Relaxed structures: Zn2SnGeN4

In Zn2SnGeN4, one Ge atom in 5 was replaced by Ga or Sb. All runs used one cell of 40 atoms, in which the atoms and the lattice relaxed.

Ga substituting for Ge in Zn2SnGeN4 (I-4), 1 in 5, relaxed in r2SCAN (VASP):
{"group": "I-4", "cell": {"a": 10.403, "c": 9.193}, "sites": [["Ga", "2b", 0, 0, 0.5], ["Ge", "8g", 0.1007, 0.6999, 0.9996], ["N", "8g", 0.0389, 0.349, 0.116], ["N", "8g", 0.0509, 0.8558, 0.3785], ["N", "8g", 0.0524, 0.8393, 0.8827], ["N", "8g", 0.0606, 0.3515, 0.6183], ["N", "8g", 0.2405, 0.7475, 0.1166], ["Sn", "2d", 0, 0.5, 0.75], ["Sn", "8g", 0.0986, 0.2005, 0.2501], ["Zn", "2a", 0, 0, 0], ["Zn", "2c", 0, 0.5, 0.25], ["Zn", "8g", 0.0993, 0.7007, 0.4986], ["Zn", "8g", 0.1006, 0.1994, 0.7507]]}

Ga substituting for Ge in Zn2SnGeN4 (I-4), 1 in 5, relaxed in PBEsol (VASP):
{"group": "I-4", "cell": {"a": 10.373, "c": 9.185}, "sites": [["Ga", "2b", 0, 0, 0.5], ["Ge", "8g", 0.1007, 0.6999, 0.9996], ["N", "8g", 0.0393, 0.3497, 0.116], ["N", "8g", 0.0515, 0.8397, 0.8827], ["N", "8g", 0.0516, 0.8557, 0.3789], ["N", "8g", 0.0602, 0.3507, 0.6182], ["N", "8g", 0.241, 0.7483, 0.1165], ["Sn", "2d", 0, 0.5, 0.75], ["Sn", "8g", 0.0985, 0.2004, 0.2502], ["Zn", "2a", 0, 0, 0], ["Zn", "2c", 0, 0.5, 0.25], ["Zn", "8g", 0.0993, 0.7007, 0.4986], ["Zn", "8g", 0.1007, 0.1994, 0.7506]]}

Sb substituting for Ge in Zn2SnGeN4 (I-4), 1 in 5, relaxed in r2SCAN (VASP):
{"group": "I-4", "cell": {"a": 10.465, "c": 9.278}, "sites": [["Ge", "8g", 0.1016, 0.699, 0.9994], ["N", "8g", 0.0374, 0.3502, 0.1148], ["N", "8g", 0.051, 0.8512, 0.3735], ["N", "8g", 0.0532, 0.839, 0.8841], ["N", "8g", 0.0611, 0.3512, 0.6192], ["N", "8g", 0.2408, 0.7465, 0.1158], ["Sb", "2b", 0, 0, 0.5], ["Sn", "2d", 0, 0.5, 0.75], ["Sn", "8g", 0.1024, 0.204, 0.2444], ["Zn", "2a", 0, 0, 0], ["Zn", "2c", 0, 0.5, 0.25], ["Zn", "8g", 0.0993, 0.6959, 0.5024], ["Zn", "8g", 0.0997, 0.2028, 0.7561]]}

Sb substituting for Ge in Zn2SnGeN4 (I-4), 1 in 5, relaxed in PBEsol (VASP):
{"group": "I-4", "cell": {"a": 10.431, "c": 9.274}, "sites": [["Ge", "8g", 0.1016, 0.699, 0.9994], ["N", "8g", 0.0378, 0.351, 0.1147], ["N", "8g", 0.0521, 0.8503, 0.3731], ["N", "8g", 0.0525, 0.8394, 0.8842], ["N", "8g", 0.0607, 0.3504, 0.6192], ["N", "8g", 0.2413, 0.7472, 0.1157], ["Sb", "2b", 0, 0, 0.5], ["Sn", "2d", 0, 0.5, 0.75], ["Sn", "8g", 0.1024, 0.204, 0.2444], ["Zn", "2a", 0, 0, 0], ["Zn", "2c", 0, 0.5, 0.25], ["Zn", "8g", 0.0994, 0.696, 0.5025], ["Zn", "8g", 0.0997, 0.203, 0.7561]]}
